Relaxed structures: La4O

Biaxial strain was applied to La4O in the (110) plane. Positive strain is tensile. The atoms and the rest of the lattice relaxed, so that the only stress is the imposed one.

La4O (Pm-3m), relaxed in r2SCAN+D4 (our DFT code):
{"group": "Pm-3m", "cell": {"a": 5.18}, "sites": [["La", "1a", 0, 0, 0], ["La", "3c", 0, 0.5, 0.5], ["O", "1b", 0.5, 0.5, 0.5]]}

La4O (Pm-3m), relaxed in TM (VASP):
{"group": "Pm-3m", "cell": {"a": 5.164}, "sites": [["La", "1a", 0, 0, 0], ["La", "3c", 0, 0.5, 0.5], ["O", "1b", 0.5, 0.5, 0.5]]}

La4O (Pm-3m), relaxed in HISS (our DFT code):
{"group": "Pm-3m", "cell": {"a": 5.252}, "sites": [["La", "1a", 0, 0, 0], ["La", "3c", 0, 0.5, 0.5], ["O", "1b", 0.5, 0.5, 0.5]]}

La4O (Pm-3m), relaxed in LDA (CP2K):
{"group": "Pm-3m", "cell": {"a": 5.121}, "sites": [["La", "1a", 0, 0, 0], ["La", "3c", 0, 0.5, 0.5], ["O", "1b", 0.5, 0.5, 0.5]]}

La4O (Pm-3m), -0.8% biaxial strain in the (110) plane, relaxed in r2SCAN (our DFT code):
{"group": "Cmmm", "cell": {"a": 7.293, "b": 7.388, "c": 5.157}, "sites": [["La", "2a", 0, 0, 0], ["La", "2b", 0, 0.5, 0], ["La", "4f", 0.25, 0.25, 0.5], ["O", "2c", 0, 0.5, 0.5]]}

La4O (Pm-3m), -0.8% biaxial strain in the (110) plane, relaxed in PBEsol (our DFT code):
{"group": "Cmmm", "cell": {"a": 7.152, "b": 7.245, "c": 5.057}, "sites": [["La", "2a", 0, 0, 0], ["La", "2b", 0, 0.5, 0], ["La", "4f", 0.25, 0.25, 0.5], ["O", "2c", 0, 0.5, 0.5]]}

La4O (Pm-3m), -0.8% biaxial strain in the (110) plane, relaxed in r2SCAN+D4 (our DFT code):
{"group": "Cmmm", "cell": {"a": 7.267, "b": 7.366, "c": 5.139}, "sites": [["La", "2a", 0, 0, 0], ["La", "2b", 0, 0.5, 0], ["La", "4f", 0.25, 0.25, 0.5], ["O", "2c", 0, 0.5, 0.5]]}

La4O (Pm-3m), -0.8% biaxial strain in the (110) plane, relaxed in TM (VASP):
{"group": "Cmmm", "cell": {"a": 7.244, "b": 7.336, "c": 5.123}, "sites": [["La", "2a", 0, 0, 0], ["La", "2b", 0, 0.5, 0], ["La", "4f", 0.25, 0.25, 0.5], ["O", "2c", 0, 0.5, 0.5]]}

La4O (Pm-3m), -0.8% biaxial strain in the (110) plane, relaxed in HISS (our DFT code):
{"group": "Cmmm", "cell": {"a": 7.367, "b": 7.477, "c": 5.21}, "sites": [["La", "2a", 0, 0, 0], ["La", "2b", 0, 0.5, 0], ["La", "4f", 0.25, 0.25, 0.5], ["O", "2c", 0, 0.5, 0.5]]}

La4O (Pm-3m), -0.8% biaxial strain in the (110) plane, relaxed in HSE06 (our DFT code):
{"group": "Cmmm", "cell": {"a": 7.326, "b": 7.43, "c": 5.18}, "sites": [["La", "2a", 0, 0, 0], ["La", "2b", 0, 0.5, 0], ["La", "4f", 0.25, 0.25, 0.5], ["O", "2c", 0, 0.5, 0.5]]}

La4O (Pm-3m), -1.6% biaxial strain in the (110) plane, relaxed in r2SCAN (our DFT code):
{"group": "Cmmm", "cell": {"a": 7.235, "b": 7.428, "c": 5.116}, "sites": [["La", "2a", 0, 0, 0], ["La", "2b", 0, 0.5, 0], ["La", "4f", 0.25, 0.25, 0.5], ["O", "2c", 0, 0.5, 0.5]]}

La4O (Pm-3m), -1.6% biaxial strain in the (110) plane, relaxed in PBEsol (our DFT code):
{"group": "Cmmm", "cell": {"a": 7.095, "b": 7.282, "c": 5.017}, "sites": [["La", "2a", 0, 0, 0], ["La", "2b", 0, 0.5, 0], ["La", "4f", 0.25, 0.25, 0.5], ["O", "2c", 0, 0.5, 0.5]]}

La4O (Pm-3m), -1.6% biaxial strain in the (110) plane, relaxed in r2SCAN+D4 (our DFT code):
{"group": "Cmmm", "cell": {"a": 7.209, "b": 7.407, "c": 5.097}, "sites": [["La", "2a", 0, 0, 0], ["La", "2b", 0, 0.5, 0], ["La", "4f", 0.25, 0.25, 0.5], ["O", "2c", 0, 0.5, 0.5]]}

La4O (Pm-3m), -1.6% biaxial strain in the (110) plane, relaxed in TM (VASP):
{"group": "Cmmm", "cell": {"a": 7.186, "b": 7.372, "c": 5.081}, "sites": [["La", "2a", 0, 0, 0], ["La", "2b", 0, 0.5, 0], ["La", "4f", 0.25, 0.25, 0.5], ["O", "2c", 0, 0.5, 0.5]]}

La4O (Pm-3m), -1.6% biaxial strain in the (110) plane, relaxed in HISS (our DFT code):
{"group": "Cmmm", "cell": {"a": 7.308, "b": 7.528, "c": 5.168}, "sites": [["La", "2a", 0, 0, 0], ["La", "2b", 0, 0.5, 0], ["La", "4f", 0.25, 0.25, 0.5], ["O", "2c", 0, 0.5, 0.5]]}

La4O (Pm-3m), -1.6% biaxial strain in the (110) plane, relaxed in HSE06 (our DFT code):
{"group": "Cmmm", "cell": {"a": 7.267, "b": 7.478, "c": 5.138}, "sites": [["La", "2a", 0, 0, 0], ["La", "2b", 0, 0.5, 0], ["La", "4f", 0.25, 0.25, 0.5], ["O", "2c", 0, 0.5, 0.5]]}

La4O (Pm-3m), -2.4% biaxial strain in the (110) plane, relaxed in r2SCAN (our DFT code):
{"group": "Cmmm", "cell": {"a": 7.176, "b": 7.474, "c": 5.074}, "sites": [["La", "2a", 0, 0, 0], ["La", "2b", 0, 0.5, 0], ["La", "4f", 0.25, 0.25, 0.5], ["O", "2c", 0, 0.5, 0.5]]}

La4O (Pm-3m), -2.4% biaxial strain in the (110) plane, relaxed in PBEsol (our DFT code):
{"group": "Cmmm", "cell": {"a": 7.037, "b": 7.321, "c": 4.976}, "sites": [["La", "2a", 0, 0, 0], ["La", "2b", 0, 0.5, 0], ["La", "4f", 0.25, 0.25, 0.5], ["O", "2c", 0, 0.5, 0.5]]}

La4O (Pm-3m), -2.4% biaxial strain in the (110) plane, relaxed in r2SCAN+D4 (our DFT code):
{"group": "Cmmm", "cell": {"a": 7.15, "b": 7.45, "c": 5.056}, "sites": [["La", "2a", 0, 0, 0], ["La", "2b", 0, 0.5, 0], ["La", "4f", 0.25, 0.25, 0.5], ["O", "2c", 0, 0.5, 0.5]]}

La4O (Pm-3m), -2.4% biaxial strain in the (110) plane, relaxed in TM (VASP):
{"group": "Cmmm", "cell": {"a": 7.127, "b": 7.413, "c": 5.04}, "sites": [["La", "2a", 0, 0, 0], ["La", "2b", 0, 0.5, 0], ["La", "4f", 0.25, 0.25, 0.5], ["O", "2c", 0, 0.5, 0.5]]}

La4O (Pm-3m), -2.4% biaxial strain in the (110) plane, relaxed in HISS (our DFT code):
{"group": "Cmmm", "cell": {"a": 7.249, "b": 7.576, "c": 5.126}, "sites": [["La", "2a", 0, 0, 0], ["La", "2b", 0, 0.5, 0], ["La", "4f", 0.25, 0.25, 0.5], ["O", "2c", 0, 0.5, 0.5]]}

La4O (Pm-3m), -2.4% biaxial strain in the (110) plane, relaxed in HSE06 (our DFT code):
{"group": "Cmmm", "cell": {"a": 7.207, "b": 7.526, "c": 5.096}, "sites": [["La", "2a", 0, 0, 0], ["La", "2b", 0, 0.5, 0], ["La", "4f", 0.25, 0.25, 0.5], ["O", "2c", 0, 0.5, 0.5]]}

La4O (Pm-3m), -2.4% biaxial strain in the (110) plane, relaxed in LDA (CP2K):
{"group": "Cmmm", "cell": {"a": 7.069, "b": 7.368, "c": 4.998}, "sites": [["La", "2a", 0, 0, 0], ["La", "2b", 0, 0.5, 0], ["La", "4f", 0.25, 0.25, 0.5], ["O", "2c", 0, 0.5, 0.5]]}

La4O (Pm-3m), -2.4% biaxial strain in the (110) plane, other dimensions held, relaxed in r2SCAN (our DFT code):
{"group": "Cmmm", "cell": {"a": 7.176, "b": 7.352, "c": 5.074}, "sites": [["La", "2a", 0, 0, 0], ["La", "2b", 0, 0.5, 0], ["La", "4f", 0.25, 0.25, 0.5], ["O", "2c", 0, 0.5, 0.5]]}

La4O (Pm-3m), -2.4% biaxial strain in the (110) plane, other dimensions held, relaxed in PBEsol (our DFT code):
{"group": "Cmmm", "cell": {"a": 7.037, "b": 7.21, "c": 4.976}, "sites": [["La", "2a", 0, 0, 0], ["La", "2b", 0, 0.5, 0], ["La", "4f", 0.25, 0.25, 0.5], ["O", "2c", 0, 0.5, 0.5]]}

La4O (Pm-3m), -2.4% biaxial strain in the (110) plane, other dimensions held, relaxed in r2SCAN+D4 (our DFT code):
{"group": "Cmmm", "cell": {"a": 7.15, "b": 7.326, "c": 5.056}, "sites": [["La", "2a", 0, 0, 0], ["La", "2b", 0, 0.5, 0], ["La", "4f", 0.25, 0.25, 0.5], ["O", "2c", 0, 0.5, 0.5]]}

La4O (Pm-3m), -2.4% biaxial strain in the (110) plane, other dimensions held, relaxed in TM (VASP):
{"group": "Cmmm", "cell": {"a": 7.127, "b": 7.303, "c": 5.04}, "sites": [["La", "2a", 0, 0, 0], ["La", "2b", 0, 0.5, 0], ["La", "4f", 0.25, 0.25, 0.5], ["O", "2c", 0, 0.5, 0.5]]}

La4O (Pm-3m), -2.4% biaxial strain in the (110) plane, other dimensions held, relaxed in HISS (our DFT code):
{"group": "Cmmm", "cell": {"a": 7.249, "b": 7.427, "c": 5.126}, "sites": [["La", "2a", 0, 0, 0], ["La", "2b", 0, 0.5, 0], ["La", "4f", 0.25, 0.25, 0.5], ["O", "2c", 0, 0.5, 0.5]]}

La4O (Pm-3m), -2.4% biaxial strain in the (110) plane, other dimensions held, relaxed in HSE06 (our DFT code):
{"group": "Cmmm", "cell": {"a": 7.207, "b": 7.385, "c": 5.096}, "sites": [["La", "2a", 0, 0, 0], ["La", "2b", 0, 0.5, 0], ["La", "4f", 0.25, 0.25, 0.5], ["O", "2c", 0, 0.5, 0.5]]}
